Relaxed structures: W4Mo3

One point defect at a time was put into W4Mo3: W vacancy (next to 4 Mo and 4 W); W vacancy (next to 3 Mo and 5 W). The perfect cell has 28 atoms. Its lattice was held, and the atoms relaxed.

W4Mo3 (C2/m), relaxed in r2SCAN:
{"group": "C2/m", "cell": {"a": 18.15, "b": 4.476, "c": 2.736, "beta": 95.73}, "sites": [["Mo", "2a", 0, 0, 0], ["Mo", "4i", 0.1428, 0, 0.4287], ["W", "4i", 0.0714, 0.5, 0.7145], ["W", "4i", 0.2143, 0.5, 0.1452]]}

W4Mo3 (C2/m), relaxed in PBEsol:
{"group": "C2/m", "cell": {"a": 18.056, "b": 4.453, "c": 2.719, "beta": 95.72}, "sites": [["Mo", "2a", 0, 0, 0], ["Mo", "4i", 0.1428, 0, 0.4288], ["W", "4i", 0.0713, 0.5, 0.7145], ["W", "4i", 0.2142, 0.5, 0.1449]]}

A neutral W vacancy (next to 4 Mo and 4 W) in W4Mo3 (C2/m), 28-atom cell, relaxed in r2SCAN:
27
Lattice="-0.548 -4.4764 5.4442 -0.548 4.4764 5.4442 -8.8008 2.2382 -2.7255" pbc="T T T"
W -5.236 -0.003 0.393
Mo -6.589 2.24 1.162
Mo -2.737 0.014 1.573
W -7.971 0.001 1.944
W -7.993 4.475 1.944
W -4.104 2.24 2.322
Mo -0.282 0.016 2.73
W -5.5 0.004 3.121
W -5.512 4.474 3.116
W -1.648 -2.238 3.499
Mo -6.863 -2.234 3.888
Mo -6.874 2.233 3.889
Mo -3.012 0.015 4.268
Mo -3.016 4.461 4.27
W -8.277 -0.002 4.673
W -8.272 4.479 4.668
W -4.376 -2.241 5.044
W -4.368 2.24 5.038
Mo -0.558 0.012 5.427
Mo -0.562 4.463 5.426
W -5.774 0.003 5.837
W -1.924 2.238 6.192
W -1.917 -2.238 6.251
Mo -7.147 2.236 6.6
Mo -3.287 -0.013 7.017
W -4.675 2.237 7.766
Mo -0.833 -0.015 8.177

A neutral W vacancy (next to 4 Mo and 4 W) in W4Mo3 (C2/m), 28-atom cell, relaxed in PBEsol:
27
Lattice="-0.5447 -4.4527 5.4116 -0.5447 4.4527 5.4116 -8.7557 2.2264 -2.7099" pbc="T T T"
W -5.208 -0.004 0.39
Mo -6.555 2.228 1.155
Mo -2.721 0.011 1.56
W -7.931 0.001 1.933
W -7.957 4.45 1.93
W -4.078 2.229 2.31
Mo -0.281 0.017 2.714
W -5.469 0.004 3.1
W -5.485 4.45 3.095
W -1.639 -2.226 3.478
Mo -6.829 -2.221 3.864
Mo -6.839 2.221 3.865
Mo -2.995 0.016 4.243
Mo -2.998 4.435 4.244
W -8.232 -0.003 4.646
W -8.231 4.456 4.638
W -4.351 -2.229 5.014
W -4.347 2.229 5.006
Mo -0.554 0.009 5.397
Mo -0.559 4.442 5.397
W -5.744 0.004 5.802
W -1.914 2.226 6.15
W -1.906 -2.225 6.219
Mo -7.114 2.224 6.562
Mo -3.27 -0.01 6.972
W -4.648 2.225 7.718
Mo -0.828 -0.017 8.127

A neutral W vacancy (next to 3 Mo and 5 W) in W4Mo3 (C2/m), 28-atom cell, relaxed in r2SCAN:
27
Lattice="-0.548 -4.4764 5.4442 -0.548 4.4764 5.4442 -8.8008 2.2382 -2.7255" pbc="T T T"
W -5.233 0 0.371
Mo -6.588 2.252 1.181
Mo -2.768 0.003 1.56
W -7.981 0 1.941
W -7.962 4.477 1.938
W -4.128 2.25 2.33
Mo -0.285 -0.006 2.718
W -5.497 0.001 3.119
W -1.648 -2.24 3.492
W -1.636 2.238 3.497
Mo -6.858 -2.256 3.877
Mo -6.856 2.256 3.874
Mo -3.019 0 4.28
Mo -3.047 4.476 4.277
W -8.226 -0.003 4.659
W -8.22 4.479 4.653
W -4.409 -2.257 5.033
W -4.407 2.255 5.034
Mo -0.561 4.474 5.443
Mo -0.549 0.003 5.452
W -5.77 0 5.875
W -1.911 -2.236 6.221
W -1.922 2.236 6.221
Mo -7.14 2.226 6.625
Mo -3.327 -0.002 7.009
W -4.681 2.227 7.775
Mo -0.822 0.006 8.162

A neutral W vacancy (next to 3 Mo and 5 W) in W4Mo3 (C2/m), 28-atom cell, relaxed in PBEsol:
27
Lattice="-0.5447 -4.4527 5.4116 -0.5447 4.4527 5.4116 -8.7557 2.2264 -2.7099" pbc="T T T"
W -5.207 -0.001 0.363
Mo -6.555 2.237 1.17
Mo -2.756 0.003 1.55
W -7.94 -0.001 1.927
W -7.916 4.454 1.928
W -4.108 2.241 2.317
Mo -0.282 -0.006 2.702
Mo -9.298 2.229 2.708
W -5.469 0.001 3.099
W -1.641 -2.228 3.472
W -1.626 2.227 3.477
Mo -6.824 -2.246 3.853
Mo -6.821 2.245 3.851
Mo -3.032 4.451 4.25
Mo -3.004 0.001 4.256
W -8.182 -0.003 4.631
W -8.181 4.456 4.622
W -4.386 -2.242 5.006
W -4.384 2.24 5.006
Mo -0.558 4.451 5.411
W -5.74 0.001 5.844
W -1.901 -2.223 6.184
W -1.911 2.223 6.184
Mo -7.104 2.217 6.582
Mo -3.305 -0.003 6.968
W -4.657 2.212 7.728
Mo -0.817 0.007 8.113
